Crystal record: TiNiGa (I4mm)

This crystal was derived from TaNiGa (I4mm) by replacing Ta by Ti.

Method
Structure relaxed by r2SCAN in a DFT program. Relaxed separately: the hybrid HSE06.

Computing times, on virtual CPUs of a shared AMD EPYC server
Method | k-points | One run
r2SCAN | 13×13×13 | 46 s on 1 CPU
r2SCAN+rVV10 | 13×13×13 | 31 s on 1 CPU
HSE06 | 11×11×11 | 56 s on 4 CPUs
PBEsol+DMFT (w2dynamics) | 18×18×18 | not given
One run is the wall time to compute the 3-atom cell from scratch, at fixed geometry with those k-points, plus any analysis of its bands, orbitals and charges, which differs between methods. DMFT's k-points and times are for primitive cells, which can have fewer atoms, and one run covers its bands and all the iterations of its loop.

The properties listed below are for a state with no moment on Ni. The plasma energy is the unscreened one, from the bands' slopes on the Fermi surface, which was sampled on a fine grid of its own, and not on the k-mesh. It is not the plasmon's energy, which is shifted by transitions between bands. Among metals that have been measured, Drude fits to optical data mostly come within 10% of such values for simple and noble metals. They are up to about 40% lower for transition metals and their compounds, and lower still for strongly correlated ones. The mean over directions is a root mean square. The resistivity is only the part that phonons cause in a perfect, ordered crystal, by the Boltzmann equation with harmonic phonons and no thermal expansion. In tests, half of 74 compounds measured 1.1 to 2 times r2SCAN's value, or 1.2 to 2.1 times PBEsol's, in part from their defects. A quarter measured more, carbides often several times as much, and a few about a third less than was computed. With a mean free path under about 3 nm a real metal's resistivity begins to saturate. That is left out, and may be why PBEsol puts titanium's and vanadium's about 25% high. Vanadium's is 60% high in r2SCAN, which makes its coupling too strong. The mean over directions is the inverse of the mean conductivity, and is near a polycrystal's value. HSE06 tends to make a metal's bands too wide and its moments too large, so a GGA is often nearer to measurement.

Structure
The crystal is tetragonal (I4mm). Its primitive cell in POSCAR format:
TiNiGa
1.0
0 -2.8973 0
-2.8973 0 0
1.4486 -1.4486 -4.8398
Ni Ga Ti
1 1 1
Direct
0.3317 0.6683 0.3366
0.6869 0.3131 0.6263
0.9967 0.0033 0.0065

Properties
Property | Method and value
Formation energy (eV/atom) | r2SCAN gives −0.439, HSE06 gives −0.437
Volume per atom (Å³) | r2SCAN gives 13.54, HSE06 gives 13.55
Resistivity from phonons at 300 K (mean over directions), in μΩ cm | r2SCAN gives 47.8
Drude plasma energy (mean over directions), in eV | r2SCAN gives 3.92

It has no band gap in r2SCAN, and the states at the Fermi level are mainly Ti d and Ni d. It has none in HSE06 either. Dynamical mean-field theory (PBEsol+DMFT in w2dynamics; U = 8.5 eV and J = 0.93 eV on Ni d; U = 3.7 eV and J = 0.57 eV on Ti d) describes the paramagnet at 600 K. Such results depend on U and J. The paramagnet is a Fermi liquid. It has a mass enhancement of 1.3 and no large unscreened d moment.

Stability
At 0 K, r2SCAN finds no imaginary vibration in a supercell of 375 atoms.